Relaxed structures: GaSe

A uniaxial stress strained GaSe along [1-100]. Positive strain is tensile. The atoms and the rest of the lattice relaxed, so that the only stress is the imposed one.

GaSe (P63/mmc), -1.5% uniaxial strain along [1-100], relaxed in r2SCAN+D3(BJ) (our DFT code):
{"group": "Cmcm", "cell": {"a": 3.768, "b": 6.404, "c": 16.165}, "sites": [["Ga", "8f", 0, 0.3338, 0.6749], ["Se", "8f", 0, 0.3309, 0.1028]]}

GaSe (P63/mmc), -1.5% uniaxial strain along [1-100], relaxed in rVV10 (our DFT code):
{"group": "Cmcm", "cell": {"a": 3.858, "b": 6.557, "c": 16.147}, "sites": [["Ga", "8f", 0, 0.3335, 0.6733], ["Se", "8f", 0, 0.3312, 0.0996]]}

GaSe (P63/mmc), -1.5% uniaxial strain along [1-100], relaxed in LDA (GPAW):
{"group": "Cmcm", "cell": {"a": 3.736, "b": 6.349, "c": 15.779}, "sites": [["Ga", "8f", 0, 0.3351, 0.6736], ["Se", "8f", 0, 0.3294, 0.0986]]}

GaSe (P63/mmc), -1.5% uniaxial strain along [1-100], relaxed in HSE06+D3 (VASP):
{"group": "Cmcm", "cell": {"a": 3.774, "b": 6.414, "c": 16.432}, "sites": [["Ga", "8f", 0, 0.3334, 0.6755], ["Se", "8f", 0, 0.3314, 0.1048]]}

GaSe (P63/mmc), -0.75% uniaxial strain along [1-100], relaxed in r2SCAN+D3(BJ) (our DFT code):
{"group": "Cmcm", "cell": {"a": 3.76, "b": 6.453, "c": 16.143}, "sites": [["Ga", "8f", 0, 0.3334, 0.6748], ["Se", "8f", 0, 0.3323, 0.1029]]}

GaSe (P63/mmc), -0.75% uniaxial strain along [1-100], relaxed in rVV10 (our DFT code):
{"group": "Cmcm", "cell": {"a": 3.851, "b": 6.607, "c": 16.125}, "sites": [["Ga", "8f", 0, 0.3334, 0.6732], ["Se", "8f", 0, 0.3323, 0.0997]]}

GaSe (P63/mmc), -0.75% uniaxial strain along [1-100], relaxed in LDA (GPAW):
{"group": "Cmcm", "cell": {"a": 3.729, "b": 6.397, "c": 15.753}, "sites": [["Ga", "8f", 0, 0.3342, 0.6734], ["Se", "8f", 0, 0.3315, 0.0987]]}

GaSe (P63/mmc), -0.75% uniaxial strain along [1-100], relaxed in HSE06+D3 (VASP):
{"group": "Cmcm", "cell": {"a": 3.767, "b": 6.463, "c": 16.425}, "sites": [["Ga", "8f", 0, 0.3332, 0.6755], ["Se", "8f", 0, 0.3325, 0.105]]}

GaSe (P63/mmc), +0.75% uniaxial strain along [1-100], relaxed in r2SCAN+D3(BJ) (our DFT code):
{"group": "Cmcm", "cell": {"a": 3.747, "b": 6.55, "c": 16.096}, "sites": [["Ga", "8f", 0, 0.3326, 0.1745], ["Se", "8f", 0, 0.335, 0.6031]]}

GaSe (P63/mmc), +0.75% uniaxial strain along [1-100], relaxed in rVV10 (our DFT code):
{"group": "Cmcm", "cell": {"a": 3.837, "b": 6.707, "c": 16.079}, "sites": [["Ga", "8f", 0, 0.3332, 0.1729], ["Se", "8f", 0, 0.3343, 0.5998]]}

GaSe (P63/mmc), +0.75% uniaxial strain along [1-100], relaxed in LDA (GPAW):
{"group": "Cmcm", "cell": {"a": 3.714, "b": 6.494, "c": 15.698}, "sites": [["Ga", "8f", 0, 0.333, 0.1731], ["Se", "8f", 0, 0.3347, 0.5988]]}

GaSe (P63/mmc), +0.75% uniaxial strain along [1-100], relaxed in HSE06+D3 (VASP):
{"group": "Cmcm", "cell": {"a": 3.754, "b": 6.56, "c": 16.367}, "sites": [["Ga", "8f", 0, 0.3323, 0.1752], ["Se", "8f", 0, 0.3352, 0.6051]]}

GaSe (P63/mmc), +1.5% uniaxial strain along [1-100], relaxed in r2SCAN+D3(BJ) (our DFT code):
{"group": "Cmcm", "cell": {"a": 3.74, "b": 6.599, "c": 16.067}, "sites": [["Ga", "8f", 0, 0.3314, 0.1744], ["Se", "8f", 0, 0.337, 0.6031]]}

GaSe (P63/mmc), +1.5% uniaxial strain along [1-100], relaxed in rVV10 (our DFT code):
{"group": "Cmcm", "cell": {"a": 3.831, "b": 6.757, "c": 16.049}, "sites": [["Ga", "8f", 0, 0.3326, 0.1728], ["Se", "8f", 0, 0.3357, 0.5998]]}

GaSe (P63/mmc), +1.5% uniaxial strain along [1-100], relaxed in LDA (GPAW):
{"group": "Cmcm", "cell": {"a": 3.708, "b": 6.542, "c": 15.671}, "sites": [["Ga", "8f", 0, 0.3331, 0.173], ["Se", "8f", 0, 0.3355, 0.5989]]}

GaSe (P63/mmc), +1.5% uniaxial strain along [1-100], relaxed in HSE06+D3 (VASP):
{"group": "Cmcm", "cell": {"a": 3.747, "b": 6.609, "c": 16.323}, "sites": [["Ga", "8f", 0, 0.3297, 0.175], ["Se", "8f", 0, 0.3386, 0.605]]}

GaSe (P63/mmc), +1.5% uniaxial strain along [1-100], other dimensions held, relaxed in r2SCAN+D3(BJ) (our DFT code):
{"group": "Cmcm", "cell": {"a": 3.754, "b": 6.599, "c": 16.121}, "sites": [["Ga", "8f", 0, 0.3324, 0.1746], ["Se", "8f", 0, 0.3357, 0.6037]]}

GaSe (P63/mmc), +1.5% uniaxial strain along [1-100], other dimensions held, relaxed in rVV10 (our DFT code):
{"group": "Cmcm", "cell": {"a": 3.843, "b": 6.757, "c": 16.102}, "sites": [["Ga", "8f", 0, 0.3331, 0.1729], ["Se", "8f", 0, 0.3349, 0.6004]]}

GaSe (P63/mmc), +1.5% uniaxial strain along [1-100], other dimensions held, relaxed in LDA (GPAW):
{"group": "Cmcm", "cell": {"a": 3.721, "b": 6.542, "c": 15.728}, "sites": [["Ga", "8f", 0, 0.3326, 0.1732], ["Se", "8f", 0, 0.3356, 0.5995]]}

GaSe (P63/mmc), +1.5% uniaxial strain along [1-100], other dimensions held, relaxed in HSE06+D3 (VASP):
{"group": "Cmcm", "cell": {"a": 3.759, "b": 6.609, "c": 16.412}, "sites": [["Ga", "8f", 0, 0.3321, 0.1754], ["Se", "8f", 0, 0.3359, 0.6058]]}
